Relaxed structures: TaMoS4

Biaxial strain was applied to TaMoS4 in the (0001) plane. Positive strain is tensile. The atoms and the rest of the lattice relaxed, so that the only stress is the imposed one.

TaMoS4 (P-6m2), -1.2% biaxial strain in the (0001) plane, relaxed in PBE+D3(BJ) (VASP):
{"group": "P-6m2", "cell": {"a": 3.188, "c": 12.039}, "sites": [["Mo", "1b", 0, 0, 0.5], ["S", "2g", 0, 0, 0.1333], ["S", "2h", "1/3", "2/3", 0.3713], ["Ta", "1c", "1/3", "2/3", 0]]}

TaMoS4 (P-6m2), -2.4% biaxial strain in the (0001) plane, relaxed in PBE+D3(BJ) (VASP):
{"group": "P-6m2", "cell": {"a": 3.149, "c": 12.076}, "sites": [["Mo", "1b", 0, 0, 0.5], ["S", "2g", 0, 0, 0.1341], ["S", "2h", "1/3", "2/3", 0.3706], ["Ta", "1c", "1/3", "2/3", 0]]}

TaMoS4 (P-6m2), -3.6% biaxial strain in the (0001) plane, relaxed in PBE+D3(BJ) (VASP):
{"group": "P-6m2", "cell": {"a": 3.111, "c": 12.117}, "sites": [["Mo", "1b", 0, 0, 0.5], ["S", "2g", 0, 0, 0.1349], ["S", "2h", "1/3", "2/3", 0.3699], ["Ta", "1c", "1/3", "2/3", 0]]}

TaMoS4 (P-6m2), -3.6% biaxial strain in the (0001) plane, other dimensions held, relaxed in PBE+D3(BJ) (VASP):
{"group": "P-6m2", "cell": {"a": 3.111, "c": 12.001}, "sites": [["Mo", "1b", 0, 0, 0.5], ["S", "2g", 0, 0, 0.136], ["S", "2h", "1/3", "2/3", 0.3688], ["Ta", "1c", "1/3", "2/3", 0]]}
